Computed properties of HfZrIn6 (P4/nmm)

HfZrIn6 was modelled from ZrIn3 (I4/mmm) by making a 2 + 2 superlattice of Zr and Hf (001) planes.

How was it computed?
VASP relaxed the cell in r2SCAN, with PBE PAW potentials (Zr_sv, In_d, Hf_pv), a 450 eV cutoff, Gaussian smearing of 0.1 eV. A copy was also relaxed with PBEsol (GPAW) and the machine-learned potential PET-OMat-S.

Computing times, on virtual CPUs of a shared Intel Xeon server
Method | k-points | One run
r2SCAN (VASP) | 8×8×2 | not given
r2SCAN (GPAW) | 8×8×2 | 8.5 min on 8 CPUs
PBEsol (GPAW) | 8×8×2 | 4.2 min on 8 CPUs
PET-OMat-S | n/a | under 1 s on 1 CPU
One run is the wall time to compute the 16-atom cell from scratch, at fixed geometry with those k-points, plus any analysis of its bands, orbitals and charges, which differs between methods.

The density of states is a broadened average over interpolated bands, and can be 20% or more from the value at the Fermi level itself. The k-mesh alone can make changes of about 3% in the density of states, so its trend here is hardly resolved.

What does the calculation predict?
Property | Method and value
Formation energy (eV/atom) | r2SCAN gives −0.244, PBEsol gives −0.239, PET-OMat-S gives −0.151
Volume per atom (Å³) | r2SCAN gives 22.17, PBEsol gives 21.45, PET-OMat-S gives 22.93
Bulk modulus (GPa) | PET-OMat-S gives 75
Density of states within 0.4 eV of E_F (states/eV per atom) | r2SCAN gives 0.29, PBEsol gives 0.31

It has no band gap in r2SCAN.

What is known of its stability?
At 0 K, PET-OMat-S finds no imaginary vibration in a supercell of 64 atoms.

Where are the atoms?
The crystal is tetragonal (P4/nmm). Its primitive cell in extended XYZ format, in Å:
16
Lattice="0 -4.3147 0 -4.3147 0 0 0 0 -19.0568" pbc="T T T"
Hf 0 0 -16.764
Hf -2.157 -2.157 -11.821
Zr -2.157 -2.157 -7.269
Zr 0 0 -2.259
In 0 -2.157 -19.03
In -2.157 0 -9.556
In -2.157 0 -19.03
In 0 -2.157 -9.556
In 0 -2.157 -14.293
In -2.157 0 -4.764
In -2.157 0 -14.293
In 0 -2.157 -4.764
In 0 0 -11.894
In -2.157 -2.157 -2.348
In -2.157 -2.157 -16.691
In 0 0 -7.18